Computed properties of HfZr2SnO8 (P-42m)

This crystal was modelled from HfZr3O8 (Amm2; itself made from ZrO2 by substitution) by rearranging the Zr and Hf atoms into a pattern of space group P-42m, then replacing 33.3% of the Zr by Sn in an ordered pattern.

PBE: plane-wave DFT (VASP), gave the structure
G0W0@PBE: many-body GW (VASP), at the PBE geometry
SevenNet-0: machine-learned potential, relaxed for itself
r2SCAN: meta-GGA DFT (GPAW), at the PBE geometry

Computing times, on virtual CPUs of a shared server
Method | k-points | One run
PBE (VASP) | 5×5×5 | not given
r2SCAN (GPAW) | 5×5×5 | 8.9 min on 6 CPUs
HSE06@PBE (GPAW) | 3×3×3 | 4.1 min on 4 CPUs
G0W0@PBE (VASP) | 2×2×2 | not given
SevenNet-0 | n/a | under 1 s on 1 CPU
One run is the wall time to compute the 12-atom cell from scratch, at fixed geometry with those k-points, plus any analysis of its bands, orbitals and charges, which differs between methods.

The G0W0@PBE gap is rough, as its k-mesh is coarse.

data_HfZr2SnO8
_symmetry_space_group_name_H-M 'P-42m'
_symmetry_Int_Tables_number 111
_cell_length_a 5.157
_cell_length_b 5.157
_cell_length_c 5.145
_cell_angle_alpha 90
_cell_angle_beta 90
_cell_angle_gamma 90
loop_
_atom_site_label
_atom_site_fract_x
_atom_site_fract_y
_atom_site_fract_z
O1 0.2761 0.2761 0.2774
O2 0.2098 0.2098 0.7871
Sn1 0.5 0.5 0.5
Zr1 0 0.5 0
Hf1 0 0 0.5

Hf has 8 O at 2.13 to 2.32 Å; Zr has 8 O at 2.15 to 2.32 Å; Sn has 8 O at 1.99 to 2.58 Å.

Property | Method and value
Band gap (eV) | PBE gives 3.80, G0W0@PBE gives 5.21, r2SCAN gives 4.36
Formation energy (eV/atom) | PBE gives −2.971, SevenNet-0 gives −2.942
Volume per atom (Å³) | PBE gives 11.40, SevenNet-0 gives 11.59
Bulk modulus (GPa) | PBE gives 211
Harmonic-mean electron mass (m_e) | PBE gives 0.853
Shear modulus (GPa) | PBE gives 44

In PBE the gap is nearly direct; the valence edge is mainly O p.

At 0 K, PBE finds no imaginary vibration at the zone centre, though SevenNet-0 finds it unstable against strain.